Relaxed structures: CdZn3Se4

In CdZn3Se4, one Cd atom in 4 was replaced by Ga, In or Sb. All runs used one cell of 32 atoms, in which the atoms and the lattice relaxed.

Ga substituting for Cd in CdZn3Se4 (P-43m), 1 in 4, relaxed in PBEsol:
{"group": "I-43m", "cell": {"a": 11.498}, "sites": [["Cd", "6b", 0, 0, 0.5], ["Ga", "2a", 0, 0, 0], ["Se", "8c", 0.1247, 0.1247, 0.8753], ["Se", "24g", 0.1298, 0.3683, 0.6317], ["Zn", "24g", 0.0018, 0.2493, 0.2493]]}

In substituting for Cd in CdZn3Se4 (P-43m), 1 in 4, relaxed in PBEsol:
{"group": "I-43m", "cell": {"a": 11.55}, "sites": [["Cd", "6b", 0, 0, 0.5], ["In", "2a", 0, 0, 0], ["Se", "8c", 0.1316, 0.1316, 0.8684], ["Se", "24g", 0.1303, 0.3693, 0.6307], ["Zn", "24g", 0.0018, 0.2513, 0.2513]]}

Sb substituting for Cd in CdZn3Se4 (P-43m), 1 in 4, relaxed in PBEsol:
{"group": "I-43m", "cell": {"a": 11.589}, "sites": [["Cd", "6b", 0, 0, 0.5], ["Sb", "2a", 0, 0, 0], ["Se", "8c", 0.1386, 0.1386, 0.8614], ["Se", "24g", 0.13, 0.13, 0.3696], ["Zn", "24g", 0.0022, 0.253, 0.253]]}
